Relaxed structures: Cr5Te4Se4

In Cr5Te4Se4, one Te atom in 8 was replaced by Br or I. All runs used one cell of 26 atoms, in which the atoms and the lattice relaxed.

Cr5Te4Se4 (C2/m), spin-polarized, relaxed in PBEsol:
{"group": "C2/m", "cell": {"a": 11.87, "b": 7.485, "c": 8.232, "beta": 129.6}, "sites": [["Cr", "2a", 0, 0, 0], ["Cr", "4h", 0, 0.2657, 0.5], ["Cr", "4i", 0.2364, 0.5, 0.9857], ["Se", "4i", 0.0033, 0, 0.3058], ["Se", "4i", 0.0231, 0.5, 0.3156], ["Te", "8j", 0.2077, 0.2543, 0.1922]]}

Cr5Te4Se4 (C2/m), spin-polarized, relaxed in HSE06:
{"group": "C2/m", "cell": {"a": 12.293, "b": 7.615, "c": 8.436, "beta": 129.63}, "sites": [["Cr", "2a", 0, 0, 0], ["Cr", "4h", 0, 0.2634, 0.5], ["Cr", "4i", 0.2346, 0.5, 0.9885], ["Se", "4i", 0.0017, 0, 0.6998], ["Se", "4i", 0.0177, 0.5, 0.3147], ["Te", "8j", 0.2115, 0.2493, 0.1932]]}

Br substituting for Te in Cr5Te4Se4 (C2/m), 1 in 8, spin-polarized, relaxed in PBEsol:
26
Lattice="-0.0081 7.4704 0.0029 -5.314 0.0082 6.3234 6.6536 -0.0048 6.3521" pbc="T T T"
Se -1.59 0.012 1.935
Se -1.393 3.754 2.008
Cr -2.633 5.52 3.177
Cr 3.331 5.726 3.19
Se 2.076 0.001 4.342
Se 2.264 3.735 4.425
Te -0.82 1.847 5.108
Te -0.832 5.645 5.118
Te 5.201 5.572 5.127
Te 5.137 1.852 5.157
Cr -2.441 3.744 6.262
Cr 0.621 3.709 6.314
Cr 3.553 7.435 6.272
Cr -5.294 7.474 6.338
Cr -2.247 0.017 6.431
Cr 3.797 3.718 6.43
Te 2.135 1.838 7.542
Br 2.207 5.554 7.499
Te -3.864 1.911 7.557
Te -3.853 5.586 7.568
Se -0.736 0.018 8.333
Se -0.912 3.747 8.273
Cr -2 1.765 9.483
Cr 3.973 2.008 9.501
Se 2.914 0.01 10.732
Se 2.745 3.762 10.679

Br substituting for Te in Cr5Te4Se4 (C2/m), 1 in 8, spin-polarized, relaxed in HSE06:
26
Lattice="0.0003 7.602 0.0042 -5.4903 0.0032 6.4326 6.9253 0.0039 6.5045" pbc="T T T"
Se -1.659 0.012 1.946
Se -1.49 3.819 2.037
Cr 3.452 1.805 3.246
Cr -2.713 5.622 3.231
Cr 3.467 5.815 3.258
Se 2.233 7.603 4.452
Se 2.391 3.804 4.55
Te -0.848 1.906 5.209
Te -0.878 5.703 5.205
Te 5.295 1.872 5.298
Te 5.373 5.707 5.251
Cr -2.526 3.801 6.378
Cr 0.688 3.768 6.446
Cr -5.48 7.604 6.443
Cr 3.699 7.576 6.439
Cr -2.279 0.013 6.525
Cr 3.956 3.808 6.577
Te -3.928 1.9 7.689
Te 2.29 1.905 7.721
Br 2.364 5.645 7.673
Te -3.921 5.715 7.69
Se -0.947 3.805 8.395
Se -0.801 0.015 8.493
Cr 4.174 2.037 9.722
Se 2.943 3.837 10.902
Se 3.089 0.016 10.99

I substituting for Te in Cr5Te4Se4 (C2/m), 1 in 8, spin-polarized, relaxed in PBEsol:
26
Lattice="0.0068 7.5013 0.0049 -5.3095 -0.0007 6.3197 6.7041 0.0102 6.3957" pbc="T T T"
Se -1.592 0.007 1.92
Se -1.391 3.757 1.991
Cr 3.331 1.771 3.19
Cr -2.591 5.527 3.197
Cr 3.358 5.755 3.213
Se 2.106 0.013 4.372
Se 2.304 3.753 4.453
Te -0.805 1.841 5.11
Te -0.792 5.65 5.133
Te 5.22 1.888 5.153
Te 5.244 5.618 5.156
Cr 3.629 0.026 6.27
Cr -2.416 3.748 6.282
Cr 0.636 3.693 6.323
Cr -5.278 7.493 6.332
Cr 3.858 3.734 6.446
Cr -2.219 7.502 6.437
Te -3.841 1.9 7.564
Te 2.193 1.873 7.575
Te -3.824 5.606 7.578
I 2.146 5.651 7.602
Se -0.736 0.019 8.347
Se -0.898 3.746 8.29
Cr 4.043 2.018 9.541
Se 2.835 3.779 10.737
Se 2.991 0.016 10.784

I substituting for Te in Cr5Te4Se4 (C2/m), 1 in 8, spin-polarized, relaxed in HSE06:
26
Lattice="0.0174 7.631 0.0051 -5.4892 -0.0079 6.4292 6.9794 0.0197 6.5472" pbc="T T T"
Se -1.489 3.821 2.021
Cr -2.735 2.029 3.214
Cr 3.477 1.82 3.267
Cr -2.674 5.629 3.252
Cr 3.503 5.844 3.279
Se -3.81 0.001 4.496
Se 2.268 0.017 4.472
Se 2.437 3.821 4.576
Te -0.839 1.899 5.214
Te -0.838 5.705 5.221
Te 5.379 1.904 5.291
Te 5.418 5.751 5.282
Cr 3.763 0.031 6.435
Cr -2.501 3.805 6.397
Cr -5.456 7.619 6.44
Cr 0.709 3.751 6.451
Cr -2.242 7.627 6.539
Cr 4.021 3.817 6.591
Te -3.908 1.891 7.697
Te -3.889 5.731 7.705
Te 2.35 1.937 7.75
I 2.277 5.742 7.777
Se -0.928 3.804 8.409
Se -0.792 0.011 8.506
Se 5.312 0.025 8.475
Se 3.034 3.853 10.96
